Relaxed structures: Sr2ZrSnO6

In Sr2ZrSnO6, every Sr atom was replaced by Ca, Ba or Pb. Each began in the structure of Sr2ZrSnO6, and the atoms and the lattice relaxed within its symmetry.

Ca2ZrSnO6 (P4/mmm), unstable to distortion according to a learned potential, relaxed in PBEsol (VASP):
{"group": "P4/mmm", "cell": {"a": 5.729, "c": 4.081}, "sites": [["Ca", "2f", 0, 0.5, 0], ["O", "1a", 0, 0, 0], ["O", "1c", 0.5, 0.5, 0], ["O", "4k", 0.2483, 0.2483, 0.5], ["Sn", "1b", 0, 0, 0.5], ["Zr", "1d", 0.5, 0.5, 0.5]]}

Pb2ZrSnO6 (P4/mmm), unstable to distortion according to a learned potential, relaxed in PBEsol (VASP):
{"group": "P4/mmm", "cell": {"a": 5.793, "c": 4.132}, "sites": [["O", "1a", 0, 0, 0], ["O", "1c", 0.5, 0.5, 0], ["O", "4k", 0.2483, 0.2483, 0.5], ["Pb", "2f", 0, 0.5, 0], ["Sn", "1b", 0, 0, 0.5], ["Zr", "1d", 0.5, 0.5, 0.5]]}

Ba2ZrSnO6 (P4/mmm), held on the lattice of Sr2ZrSnO6, relaxed in PBEsol (VASP):
{"group": "P4/mmm", "cell": {"a": 5.781, "c": 4.118}, "sites": [["Ba", "2f", 0, 0.5, 0], ["O", "1a", 0, 0, 0], ["O", "1c", 0.5, 0.5, 0], ["O", "4k", 0.2488, 0.2488, 0.5], ["Sn", "1b", 0, 0, 0.5], ["Zr", "1d", 0.5, 0.5, 0.5]]}
